Relaxed structures: TiPt3Si4

Biaxial strain was applied to TiPt3Si4 in the (001) plane. Positive strain is tensile. Indices refer to the conventional cell of the ordered crystal (Pm). The atoms and the rest of the lattice relaxed, so that the only stress is the imposed one.

TiPt3Si4 (Pm), -1.5% biaxial strain in the (001) plane, relaxed in PBE:
{"group": "Pm", "cell": {"a": 5.502, "b": 3.521, "c": 6.322, "beta": 90.03}, "sites": [["Pt", "1a", 0.0009, 0, 0.7896], ["Pt", "1b", 0.4981, 0.5, 0.3218], ["Pt", "1b", 0.9933, 0.5, 0.1965], ["Si", "1a", 0.1796, 0, 0.416], ["Si", "1a", 0.6647, 0, 0.07], ["Si", "1b", 0.3251, 0.5, 0.9384], ["Si", "1b", 0.8323, 0.5, 0.5732], ["Ti", "1a", 0.506, 0, 0.6947]]}

TiPt3Si4 (Pm), +1.5% biaxial strain in the (001) plane, relaxed in PBE:
{"group": "Pm", "cell": {"a": 5.67, "b": 3.628, "c": 6.126, "beta": 90.22}, "sites": [["Pt", "1a", 0.9979, 0, 0.7912], ["Pt", "1b", 0.4991, 0.5, 0.3246], ["Pt", "1b", 0.994, 0.5, 0.1924], ["Si", "1a", 0.1764, 0, 0.4114], ["Si", "1a", 0.6655, 0, 0.0796], ["Si", "1b", 0.3232, 0.5, 0.9343], ["Si", "1b", 0.8356, 0.5, 0.5751], ["Ti", "1a", 0.5083, 0, 0.6914]]}

TiPt3Si4 (Pm), +3% biaxial strain in the (001) plane, relaxed in PBE:
{"group": "Pm", "cell": {"a": 5.754, "b": 3.681, "c": 6.032, "beta": 90.35}, "sites": [["Pt", "1a", 0.9958, 0, 0.7921], ["Pt", "1b", 0.5004, 0.5, 0.3255], ["Pt", "1b", 0.9951, 0.5, 0.1907], ["Si", "1a", 0.1743, 0, 0.4095], ["Si", "1a", 0.6667, 0, 0.0846], ["Si", "1b", 0.3216, 0.5, 0.9318], ["Si", "1b", 0.8371, 0.5, 0.5764], ["Ti", "1a", 0.509, 0, 0.6894]]}

TiPt3Si4 (Pm), +3% biaxial strain in the (001) plane, other dimensions held, relaxed in PBE:
{"group": "Pm", "cell": {"a": 5.754, "b": 3.681, "c": 6.222, "beta": 90.12}, "sites": [["Pt", "1a", 0.9936, 0, 0.7869], ["Pt", "1b", 0.5035, 0.5, 0.3223], ["Pt", "1b", 0.9973, 0.5, 0.1968], ["Si", "1a", 0.1793, 0, 0.4108], ["Si", "1a", 0.6683, 0, 0.0802], ["Si", "1b", 0.3186, 0.5, 0.935], ["Si", "1b", 0.8336, 0.5, 0.5743], ["Ti", "1a", 0.5058, 0, 0.6936]]}
